Relaxed structures: Co

In pure Co, one Co atom in 36 was replaced by Ni or Zn. All runs used one cell of 36 atoms, in which the atoms and the lattice relaxed.

Ni substituting for Co in Co (P63/mmc), 1 in 36, spin-polarized, relaxed in PBEsol (VASP):
{"group": "P-6m2", "cell": {"a": 7.367, "c": 7.921}, "sites": [["Co", "1b", 0, 0, 0.5], ["Co", "1c", "1/3", "2/3", 0], ["Co", "1d", "1/3", "2/3", 0.5], ["Co", "1e", "2/3", "1/3", 0], ["Co", "1f", "2/3", "1/3", 0.5], ["Co", "6l", 0.0005, 0.3338, 0], ["Co", "6m", 0.0002, 0.3332, 0.5], ["Co", "6n", 0.1111, 0.5556, 0.2501], ["Co", "6n", 0.1112, 0.2224, 0.25], ["Co", "6n", 0.4448, 0.2224, 0.2499], ["Ni", "1a", 0, 0, 0]]}

Zn substituting for Co in Co (P63/mmc), 1 in 36, spin-polarized, relaxed in PBEsol (VASP):
{"group": "P-6m2", "cell": {"a": 7.373, "c": 7.945}, "sites": [["Co", "1b", 0, 0, 0.5], ["Co", "1c", "1/3", "2/3", 0], ["Co", "1d", "1/3", "2/3", 0.5], ["Co", "1e", "2/3", "1/3", 0], ["Co", "1f", "2/3", "1/3", 0.5], ["Co", "6l", 0.0007, 0.3376, 0], ["Co", "6m", 0.0002, 0.3337, 0.5], ["Co", "6n", 0.1116, 0.5558, 0.2506], ["Co", "6n", 0.1123, 0.2246, 0.2541], ["Co", "6n", 0.4446, 0.2223, 0.2495], ["Zn", "1a", 0, 0, 0]]}
